Relaxed structures: BaLaO

In BaLaO, every O atom was replaced by C, N or S. Each began in the structure of BaLaO, and the atoms and the lattice relaxed within its symmetry.

BaLaO (P4/nmm), relaxed in r2SCAN (VASP):
{"group": "P4/nmm", "origin": 2, "cell": {"a": 4.2, "c": 13.656}, "sites": [["Ba", "2c", 0.25, 0.25, 0.6403], ["La", "2c", 0.25, 0.25, 0.083], ["O", "2a", 0.25, 0.75, 0]]}

BaLaC (P4/nmm), unstable to distortion according to a learned potential, relaxed in PBEsol (VASP):
{"group": "P4/nmm", "origin": 2, "cell": {"a": 4.697, "c": 8.039}, "sites": [["Ba", "2c", 0.25, 0.25, 0.7093], ["C", "2a", 0.25, 0.75, 0], ["La", "2c", 0.25, 0.25, 0.114]]}

BaLaC (P4/nmm), held on the lattice of BaLaO, relaxed in r2SCAN (VASP):
{"group": "P4/nmm", "origin": 2, "cell": {"a": 4.201, "c": 13.656}, "sites": [["Ba", "2c", 0.25, 0.25, 0.6313], ["C", "2a", 0.25, 0.75, 0], ["La", "2c", 0.25, 0.25, 0.0904]]}

BaLaC (P4/nmm), held on the lattice of BaLaO, relaxed in PBEsol (VASP) (doubtful: it relaxed to a cell whose proportions differ from the given one's by over 8%):
{"group": "P4/nmm", "origin": 2, "cell": {"a": 4.187, "c": 12.47}, "sites": [["Ba", "2c", 0.25, 0.25, 0.6335], ["C", "2a", 0.25, 0.75, 0], ["La", "2c", 0.25, 0.25, 0.0968]]}
